Relaxed structures: YIr4Ge6

One point defect at a time was put into YIr4Ge6: Ge vacancy (site 1 of 2); Y interstitial; H interstitial. The perfect cell has 33 atoms. Its lattice was held, and the atoms relaxed.

YIr4Ge6 (I-42m), relaxed in PBEsol:
{"group": "I-42m", "cell": {"a": 6.576, "c": 8.944}, "sites": [["Ge", "4c", 0, 0.5, 0], ["Ge", "8i", 0.1657, 0.1657, 0.3019], ["Ir", "8i", 0.1858, 0.1858, 0.5839], ["Y", "2a", 0, 0, 0]]}

A neutral Ge vacancy (site 1 of 2) in YIr4Ge6 (I-42m), 33-atom cell, relaxed in r2SCAN:
{"group": "I222", "cell": {"a": 6.605, "b": 6.605, "c": 26.87}, "sites": [["Ge", "2d", 0, 0.5, 0], ["Ge", "4j", 0, 0.5, 0.1659], ["Ge", "4j", 0, 0.5, 0.3327], ["Ge", "8k", 0.1531, 0.1534, 0.7661], ["Ge", "8k", 0.1694, 0.2075, 0.4393], ["Ge", "8k", 0.1743, 0.1741, 0.1001], ["Ir", "8k", 0.177, 0.1763, 0.8618], ["Ir", "8k", 0.1794, 0.1658, 0.5319], ["Ir", "8k", 0.1932, 0.1932, 0.1944], ["Y", "2a", 0, 0, 0], ["Y", "4i", 0, 0, 0.3462]]}

A neutral Ge vacancy (site 1 of 2) in YIr4Ge6 (I-42m), 33-atom cell, relaxed in PBEsol:
{"group": "I222", "cell": {"a": 6.576, "b": 6.576, "c": 26.832}, "sites": [["Ge", "2d", 0, 0.5, 0], ["Ge", "4j", 0, 0.5, 0.1657], ["Ge", "4j", 0, 0.5, 0.3328], ["Ge", "8k", 0.1542, 0.1546, 0.7658], ["Ge", "8k", 0.1711, 0.2096, 0.4392], ["Ge", "8k", 0.1746, 0.1741, 0.0998], ["Ir", "8k", 0.1763, 0.176, 0.8615], ["Ir", "8k", 0.178, 0.1653, 0.5317], ["Ir", "8k", 0.1922, 0.1922, 0.1942], ["Y", "2a", 0, 0, 0], ["Y", "4i", 0, 0, 0.3466]]}

A neutral Y interstitial in YIr4Ge6 (I-42m), 33-atom cell, relaxed in r2SCAN:
34
Lattice="0 6.6051 0 6.6051 0 0 3.3025 3.3025 -13.4349" pbc="T T T"
Ir 7.905 5.284 -12.716
Ir 5.312 7.906 -12.716
Ge 5.753 5.427 -11.675
Ge 7.464 7.763 -11.675
Y 3.306 6.595 -11.195
Ge 8.742 4.147 -10.717
Ge 4.475 9.043 -10.717
Ir 4.616 4.589 -9.675
Ir 8.601 8.601 -9.675
Ge 6.608 3.293 -8.872
Y 6.608 6.595 -8.834
Ge 3.306 6.595 -8.452
Ir 4.555 2.079 -8.161
Ir 2.057 4.506 -8.161
Ge 2.188 2.204 -7.176
Ge 4.424 4.381 -7.176
Ge 7.682 5.482 -6.209
Ge 5.535 7.708 -6.209
Ir 5.367 5.357 -5.222
Ir 7.85 7.833 -5.222
Y 3.306 3.293 -4.476
Ge 6.608 3.293 -4.459
Ge 3.306 6.595 -4.499
Ir 5.373 1.23 -3.734
Ir 1.239 5.355 -3.734
Ge 1.119 1.066 -2.748
Ge 5.493 5.519 -2.748
Ge 4.397 2.171 -1.779
Ge 2.215 4.414 -1.779
Ir 2.094 2.045 -0.796
Ir 4.518 4.54 -0.796
Ge 6.608 3.293 -0.504
Ge 3.306 6.595 -0.083
Y 6.608 6.595 -0.125

A neutral Y interstitial in YIr4Ge6 (I-42m), 33-atom cell, relaxed in PBEsol:
34
Lattice="0 6.5757 0 6.5757 0 0 3.2879 3.2879 -13.416" pbc="T T T"
Ir 7.873 5.276 -12.714
Ir 5.285 7.856 -12.714
Ge 5.728 5.398 -11.639
Ge 7.43 7.733 -11.639
Y 3.291 6.566 -11.18
Ge 8.7 4.129 -10.721
Ge 4.459 9.003 -10.721
Ir 4.582 4.572 -9.646
Ir 8.577 8.559 -9.646
Ge 6.579 3.278 -8.867
Y 6.579 6.566 -8.825
Ge 3.291 6.566 -8.428
Ir 4.526 2.077 -8.173
Ir 2.056 4.479 -8.173
Ge 2.172 2.201 -7.151
Ge 4.41 4.354 -7.151
Ge 7.656 5.454 -6.218
Ge 5.502 7.677 -6.218
Ir 5.35 5.339 -5.206
Ir 7.808 7.792 -5.206
Y 3.291 3.278 -4.472
Ge 3.291 6.566 -4.498
Ge 6.579 3.278 -4.446
Ir 5.352 1.22 -3.738
Ir 1.23 5.336 -3.738
Ge 1.115 1.067 -2.726
Ge 5.468 5.489 -2.726
Ge 4.367 2.159 -1.793
Ge 2.215 4.397 -1.793
Ir 2.09 2.043 -0.771
Ir 4.492 4.513 -0.771
Ge 6.579 3.278 -0.516
Ge 3.291 6.566 -0.077
Y 6.579 6.566 -0.119

A neutral H interstitial in YIr4Ge6 (I-42m), 33-atom cell, relaxed in r2SCAN:
34
Lattice="0 6.6051 0 6.6051 0 0 3.3025 3.3025 -13.4349" pbc="T T T"
H 8.605 8.605 -12.838
Ir 7.914 5.392 -12.718
Ir 5.392 7.914 -12.718
Ge 5.568 5.568 -11.69
Ge 7.568 7.568 -11.552
Ge 8.882 4.347 -10.774
Ge 4.347 8.882 -10.774
Ir 4.58 4.58 -9.732
Ir 8.659 8.659 -9.711
Ge 6.627 3.326 -8.988
Ge 3.326 6.627 -8.988
Y 6.598 6.598 -8.813
Ir 4.541 2.119 -8.225
Ir 2.119 4.541 -8.225
Ge 2.227 2.227 -7.219
Ge 4.447 4.447 -7.218
Ge 7.782 5.521 -6.241
Ge 5.521 7.782 -6.241
Ir 5.429 5.429 -5.262
Ir 7.871 7.871 -5.266
Y 3.345 3.345 -4.514
Ge 6.656 3.357 -4.495
Ge 3.357 6.656 -4.495
Ir 5.419 1.297 -3.736
Ir 1.297 5.419 -3.736
Ge 1.173 1.173 -2.768
Ge 5.57 5.57 -2.744
Ge 4.444 2.292 -1.786
Ge 2.292 4.444 -1.786
Ir 2.136 2.136 -0.789
Ir 4.619 4.619 -0.754
Y 0.134 0.134 -0.155
Ge 3.305 0.077 -0.003
Ge 0.077 3.305 -0.003

A neutral H interstitial in YIr4Ge6 (I-42m), 33-atom cell, relaxed in PBEsol:
34
Lattice="0 6.5757 0 6.5757 0 0 3.2879 3.2879 -13.416" pbc="T T T"
H 8.582 8.582 -12.797
Ir 7.871 5.373 -12.708
Ir 5.373 7.871 -12.708
Ge 5.536 5.536 -11.664
Ge 7.53 7.53 -11.515
Ge 8.836 4.328 -10.774
Ge 4.328 8.836 -10.774
Ir 4.551 4.551 -9.712
Ir 8.626 8.626 -9.69
Ge 6.595 3.31 -8.977
Ge 3.31 6.595 -8.977
Y 6.565 6.565 -8.797
Ir 4.514 2.114 -8.223
Ir 2.114 4.514 -8.223
Ge 2.214 2.214 -7.197
Ge 4.428 4.428 -7.196
Ge 7.753 5.49 -6.244
Ge 5.49 7.753 -6.244
Ir 7.827 7.827 -5.253
Ir 5.411 5.411 -5.249
Y 3.328 3.328 -4.502
Ge 6.627 3.341 -4.489
Ge 3.341 6.627 -4.489
Ir 5.403 1.282 -3.736
Ir 1.282 5.403 -3.736
Ge 1.18 1.18 -2.759
Ge 5.535 5.535 -2.732
Ge 4.435 2.28 -1.794
Ge 2.28 4.435 -1.794
Ir 2.136 2.136 -0.782
Ir 4.595 4.595 -0.738
Y 0.138 0.138 -0.178
Ge 3.296 0.073 -0.002
Ge 0.073 3.296 -0.002
